Relaxed structures: ScInSeTe2

The Sc and In atoms of ScInSeTe2 were arranged in different patterns on the sites that they share. All patterns used one cell of 10 atoms with 4 of these sites, and the atoms and the lattice relaxed.

ScInSeTe2 (R-3m), R-3m order with 0% unlike pairs, relaxed in r2SCAN+D3(BJ) (VASP):
{"group": "R-3m", "cell": {"a": 4.063, "c": 59.787}, "sites": [["In", "6c", 0, 0, 0.1969], ["Sc", "6c", 0, 0, 0.3052], ["Se", "3a", 0, 0, 0], ["Se", "3b", 0, 0, 0.5], ["Te", "6c", 0, 0, 0.1098], ["Te", "6c", 0, 0, 0.388]]}

ScInSeTe2 (R-3m), R-3m order with 0% unlike pairs, relaxed in rev-vdW-DF2 (VASP):
{"group": "R-3m", "cell": {"a": 4.059, "c": 59.503}, "sites": [["In", "6c", 0, 0, 0.1972], ["Sc", "6c", 0, 0, 0.3054], ["Se", "3a", 0, 0, 0], ["Se", "3b", 0, 0, 0.5], ["Te", "6c", 0, 0, 0.1083], ["Te", "6c", 0, 0, 0.3883]]}

ScInSeTe2 (R-3m), R-3m order with 33% unlike pairs, unstable to distortion according to a learned potential, relaxed in r2SCAN+D3(BJ) (VASP):
{"group": "R-3m", "cell": {"a": 4.085, "c": 59.982}, "sites": [["In", "6c", 0, 0, 0.054], ["Sc", "6c", 0, 0, 0.4465], ["Se", "6c", 0, 0, 0.2483], ["Te", "6c", 0, 0, 0.1392], ["Te", "6c", 0, 0, 0.3616]]}

ScInSeTe2 (R-3m), R-3m order with 33% unlike pairs, unstable to distortion according to a learned potential, relaxed in rev-vdW-DF2 (VASP):
{"group": "R-3m", "cell": {"a": 4.094, "c": 59.462}, "sites": [["In", "6c", 0, 0, 0.4465], ["Sc", "6c", 0, 0, 0.0533], ["Se", "6c", 0, 0, 0.2521], ["Te", "6c", 0, 0, 0.1398], ["Te", "6c", 0, 0, 0.3601]]}

ScInSeTe2 (R3m), relaxed in r2SCAN+D3(BJ) (VASP):
{"group": "R3m", "cell": {"a": 4.093, "c": 29.705}, "sites": [["In", "3a", 0, 0, 0.3971], ["Sc", "3a", 0, 0, 0.6107], ["Se", "3a", 0, 0, 0.9994], ["Te", "3a", 0, 0, 0.2242], ["Te", "3a", 0, 0, 0.7816]]}

ScInSeTe2 (R3m), relaxed in rev-vdW-DF2 (VASP):
{"group": "R3m", "cell": {"a": 4.106, "c": 29.425}, "sites": [["In", "3a", 0, 0, 0.398], ["Sc", "3a", 0, 0, 0.6101], ["Se", "3a", 0, 0, 0.9982], ["Te", "3a", 0, 0, 0.2225], ["Te", "3a", 0, 0, 0.7842]]}
